Relaxed structures: Pb3ZrTi2O9

One point defect at a time was put into Pb3ZrTi2O9: O vacancy (site 6 of 6); Pb-on-Ti antisite (site 1 of 2). The perfect cell has 30 atoms. Its lattice was held, and the atoms relaxed.

A neutral O vacancy (site 6 of 6) in Pb3ZrTi2O9 (P4mm), 30-atom cell, relaxed in PBE:
29
Lattice="-3.9156 3.9156 0 -3.9156 -3.9156 0 -3.9156 0 14.1353" pbc="T T T"
Pb -7.831 0 0.657
Pb -3.916 0 0.657
O -3.919 -1.958 2.259
O -5.873 -0.003 2.259
O -1.958 0.003 2.259
O -3.912 1.958 2.259
Ti -5.873 -1.958 2.73
Ti -5.873 1.958 2.702
O -5.873 -1.958 4.477
O -5.873 1.958 4.45
Pb -7.831 0 5.245
Pb -3.916 0 5.245
O -3.92 -1.958 6.846
O -5.873 -0.005 6.846
O -1.958 0.005 6.846
O -3.911 1.958 6.846
Zr -5.873 -1.958 7.526
Zr -5.873 1.958 7.504
O -5.873 1.958 9.434
O -5.873 -1.958 9.473
Pb -7.831 0 10.315
Pb -3.916 0 10.315
O -7.845 -1.958 11.902
O -9.789 -0.013 11.902
O -5.873 0.013 11.902
O -7.818 1.958 11.902
Ti -5.873 1.958 12.214
Ti -5.873 -1.958 12.328
O -5.873 -1.958 14.065

A neutral Pb-on-Ti antisite (site 1 of 2) in Pb3ZrTi2O9 (P4mm), 30-atom cell, relaxed in PBE:
30
Lattice="-3.9156 3.9156 0 -3.9156 -3.9156 0 -3.9156 0 14.1353" pbc="T T T"
Pb -7.831 0 0.533
Pb -3.916 0 0.533
O -3.993 -1.958 2.095
O -5.873 -0.077 2.095
O -1.958 0.077 2.095
O -3.838 1.958 2.095
Ti -5.873 -1.958 2.679
Pb -5.873 1.958 2.795
O -5.873 -1.958 4.424
O -5.873 1.958 4.857
Pb -7.831 0 5.408
Pb -3.916 0 5.408
O -3.936 -1.958 6.981
O -5.873 -0.02 6.981
O -1.958 0.02 6.981
O -3.895 1.958 6.981
Zr -5.873 1.958 7.591
Zr -5.873 -1.958 7.682
O -5.873 1.958 9.519
O -5.873 -1.958 9.609
Pb -7.831 0 10.28
Pb -3.916 0 10.28
O -7.832 -1.958 11.8
O -9.789 -0.001 11.8
O -5.873 0.001 11.8
O -7.83 1.958 11.8
Ti -5.873 -1.958 12.202
Ti -5.873 1.958 12.21
O -5.873 -1.958 13.948
O -5.873 1.958 13.945
